Relaxed structures: InAl5P2As4

One point defect at a time was put into InAl5P2As4: P vacancy (site 2 of 2); In vacancy; Al-on-In antisite. The perfect cell has 48 atoms. Its lattice was held, and the atoms relaxed.

InAl5P2As4 (P3m1), relaxed in r2SCAN (VASP):
{"group": "P3m1", "cell": {"a": 4.012, "c": 19.707}, "sites": [["Al", "1a", 0, 0, 0.9941], ["Al", "1b", "1/3", "2/3", 0.1605], ["Al", "1b", "1/3", "2/3", 0.6791], ["Al", "1c", "2/3", "1/3", 0.3266], ["Al", "1c", "2/3", "1/3", 0.8367], ["As", "1a", 0, 0, 0.1188], ["As", "1a", 0, 0, 0.6379], ["As", "1b", "1/3", "2/3", 0.2851], ["As", "1c", "2/3", "1/3", 0.4502], ["In", "1a", 0, 0, 0.5045], ["P", "1b", "1/3", "2/3", 0.7995], ["P", "1c", "2/3", "1/3", 0.9571]]}

A neutral P vacancy (site 2 of 2) in InAl5P2As4 (P3m1), 48-atom cell, spin-polarized, relaxed in r2SCAN (VASP):
{"group": "P3m1", "cell": {"a": 8.024, "c": 19.707}, "sites": [["Al", "1a", 0, 0, 0.2951], ["Al", "1a", 0, 0, 0.8403], ["Al", "1b", "1/3", "2/3", 0.1642], ["Al", "1b", "1/3", "2/3", 0.6703], ["Al", "1c", "2/3", "1/3", 0.0105], ["Al", "3d", 0, 0.5, 0.8403], ["Al", "3d", 0.0026, 0.5013, 0.3227], ["Al", "3d", 0.1665, 0.333, 0.0079], ["Al", "3d", 0.3328, 0.1664, 0.6731], ["Al", "3d", 0.3385, 0.1693, 0.1686], ["As", "1a", 0, 0, 0.7155], ["As", "1b", "1/3", "2/3", 0.5444], ["As", "1c", "2/3", "1/3", 0.3623], ["As", "1c", "2/3", "1/3", 0.8839], ["As", "3d", 0.001, 0.5005, 0.7147], ["As", "3d", 0.1604, 0.3209, 0.3569], ["As", "3d", 0.1665, 0.333, 0.8828], ["As", "3d", 0.3319, 0.1659, 0.5493], ["In", "1c", "2/3", "1/3", 0.4957], ["In", "3d", 0.1641, 0.3283, 0.4915], ["P", "1b", "1/3", "2/3", 0.0441], ["P", "3d", 0.0021, 0.5011, 0.2025], ["P", "3d", 0.3296, 0.1648, 0.0474]]}

A neutral P vacancy (site 2 of 2) in InAl5P2As4 (P3m1), 48-atom cell, spin-polarized, relaxed in PBEsol (GPAW):
{"group": "P3m1", "cell": {"a": 8.027, "c": 19.693}, "sites": [["Al", "1a", 0, 0, 0.2901], ["Al", "1a", 0, 0, 0.8407], ["Al", "1b", "1/3", "2/3", 0.165], ["Al", "1b", "1/3", "2/3", 0.6692], ["Al", "1c", "2/3", "1/3", 0.0122], ["Al", "3d", 0.0037, 0.5018, 0.323], ["Al", "3d", 0.1664, 0.3328, 0.0088], ["Al", "3d", 0.3328, 0.1664, 0.6729], ["Al", "3d", 0.3339, 0.1669, 0.1703], ["Al", "3d", 0.5001, 0.0002, 0.8406], ["As", "1a", 0, 0, 0.7155], ["As", "1b", "1/3", "2/3", 0.5423], ["As", "1c", "2/3", "1/3", 0.3623], ["As", "1c", "2/3", "1/3", 0.8848], ["As", "3d", 0.0014, 0.5007, 0.7145], ["As", "3d", 0.1585, 0.317, 0.3562], ["As", "3d", 0.1665, 0.333, 0.8833], ["As", "3d", 0.3318, 0.1659, 0.5485], ["In", "1c", "2/3", "1/3", 0.4949], ["In", "3d", 0.1635, 0.327, 0.4902], ["P", "1b", "1/3", "2/3", 0.0446], ["P", "3d", 0.0017, 0.5009, 0.2028], ["P", "3d", 0.329, 0.1645, 0.0485]]}

A neutral In vacancy in InAl5P2As4 (P3m1), 48-atom cell, spin-polarized, relaxed in r2SCAN (VASP):
{"group": "P3m1", "cell": {"a": 8.024, "c": 19.707}, "sites": [["Al", "1a", 0, 0, 0.0066], ["Al", "1b", "1/3", "2/3", 0.3223], ["Al", "1b", "1/3", "2/3", 0.8353], ["Al", "1c", "2/3", "1/3", 0.1638], ["Al", "1c", "2/3", "1/3", 0.6753], ["Al", "3d", 0.0011, 0.5006, 0.0056], ["Al", "3d", 0.1643, 0.3286, 0.6683], ["Al", "3d", 0.1668, 0.3336, 0.1645], ["Al", "3d", 0.3326, 0.1663, 0.8394], ["Al", "3d", 0.3384, 0.1692, 0.3235], ["As", "1a", 0, 0, 0.3576], ["As", "1a", 0, 0, 0.8819], ["As", "1b", "1/3", "2/3", 0.7084], ["As", "1c", "2/3", "1/3", 0.5512], ["As", "3d", 0.0015, 0.5007, 0.3657], ["As", "3d", 0.0017, 0.5009, 0.8804], ["As", "3d", 0.1361, 0.2722, 0.544], ["As", "3d", 0.3313, 0.1657, 0.7148], ["In", "3d", 0.0131, 0.5065, 0.5007], ["P", "1b", "1/3", "2/3", 0.2018], ["P", "1c", "2/3", "1/3", 0.0427], ["P", "3d", 0.1667, 0.3334, 0.0437], ["P", "3d", 0.3335, 0.1668, 0.202]]}

A neutral In vacancy in InAl5P2As4 (P3m1), 48-atom cell, spin-polarized, relaxed in PBEsol (GPAW):
{"group": "P3m1", "cell": {"a": 8.027, "c": 19.693}, "sites": [["Al", "1a", 0, 0, 0.0069], ["Al", "1b", "1/3", "2/3", 0.3231], ["Al", "1b", "1/3", "2/3", 0.8338], ["Al", "1c", "2/3", "1/3", 0.166], ["Al", "1c", "2/3", "1/3", 0.674], ["Al", "3d", 0.0009, 0.5004, 0.0061], ["Al", "3d", 0.1639, 0.3279, 0.6658], ["Al", "3d", 0.1666, 0.3332, 0.1655], ["Al", "3d", 0.3311, 0.1655, 0.3258], ["Al", "3d", 0.3325, 0.1663, 0.8387], ["As", "1a", 0, 0, 0.3687], ["As", "1a", 0, 0, 0.8816], ["As", "1b", "1/3", "2/3", 0.706], ["As", "1c", "2/3", "1/3", 0.5494], ["As", "3d", 0.0007, 0.5004, 0.3661], ["As", "3d", 0.002, 0.501, 0.8799], ["As", "3d", 0.1317, 0.2634, 0.5409], ["As", "3d", 0.3306, 0.1653, 0.7135], ["In", "3d", 0.0156, 0.5078, 0.5006], ["P", "1b", "1/3", "2/3", 0.202], ["P", "1c", "2/3", "1/3", 0.0436], ["P", "3d", 0.1666, 0.3332, 0.0439], ["P", "3d", 0.3323, 0.1662, 0.2032]]}

A neutral Al-on-In antisite in InAl5P2As4 (P3m1), 48-atom cell, relaxed in r2SCAN (VASP):
{"group": "P3m1", "cell": {"a": 8.024, "c": 19.707}, "sites": [["Al", "1a", 0, 0, 0.1651], ["Al", "1a", 0, 0, 0.6733], ["Al", "1b", "1/3", "2/3", 0.006], ["Al", "1b", "1/3", "2/3", 0.4974], ["Al", "1c", "2/3", "1/3", 0.3212], ["Al", "1c", "2/3", "1/3", 0.8375], ["Al", "3d", 0.0003, 0.5001, 0.1638], ["Al", "3d", 0.0021, 0.5011, 0.671], ["Al", "3d", 0.1668, 0.3336, 0.839], ["Al", "3d", 0.1683, 0.3367, 0.323], ["Al", "3d", 0.3334, 0.1667, 0.0059], ["As", "1a", 0, 0, 0.55], ["As", "1b", "1/3", "2/3", 0.3704], ["As", "1b", "1/3", "2/3", 0.8811], ["As", "1c", "2/3", "1/3", 0.7115], ["As", "3d", 0.0153, 0.5076, 0.5465], ["As", "3d", 0.1669, 0.3339, 0.7142], ["As", "3d", 0.3334, 0.1667, 0.3623], ["As", "3d", 0.3339, 0.1669, 0.8807], ["In", "3d", 0.334, 0.167, 0.4957], ["P", "1a", 0, 0, 0.0439], ["P", "1c", "2/3", "1/3", 0.2007], ["P", "3d", 0.0001, 0.5001, 0.0432], ["P", "3d", 0.1675, 0.335, 0.2021]]}

A neutral Al-on-In antisite in InAl5P2As4 (P3m1), 48-atom cell, relaxed in PBEsol (GPAW):
{"group": "P3m1", "cell": {"a": 8.027, "c": 19.693}, "sites": [["Al", "1a", 0, 0, 0.0064], ["Al", "1a", 0, 0, 0.4969], ["Al", "1b", "1/3", "2/3", 0.3214], ["Al", "1b", "1/3", "2/3", 0.8375], ["Al", "1c", "2/3", "1/3", 0.1653], ["Al", "1c", "2/3", "1/3", 0.673], ["Al", "3d", 0.0001, 0.5, 0.0063], ["Al", "3d", 0.1656, 0.3313, 0.6708], ["Al", "3d", 0.1666, 0.3331, 0.1641], ["Al", "3d", 0.3301, 0.165, 0.323], ["Al", "3d", 0.3331, 0.1665, 0.8391], ["As", "1a", 0, 0, 0.3701], ["As", "1a", 0, 0, 0.8814], ["As", "1b", "1/3", "2/3", 0.7114], ["As", "1c", "2/3", "1/3", 0.5493], ["As", "3d", 0.0006, 0.5003, 0.8809], ["As", "3d", 0.1594, 0.3188, 0.546], ["As", "3d", 0.3328, 0.1664, 0.7141], ["As", "3d", 0.5, 0, 0.3627], ["In", "3d", 0.0007, 0.5004, 0.4955], ["P", "1b", "1/3", "2/3", 0.2007], ["P", "1c", "2/3", "1/3", 0.044], ["P", "3d", 0.1666, 0.3332, 0.0433], ["P", "3d", 0.3319, 0.1659, 0.2019]]}
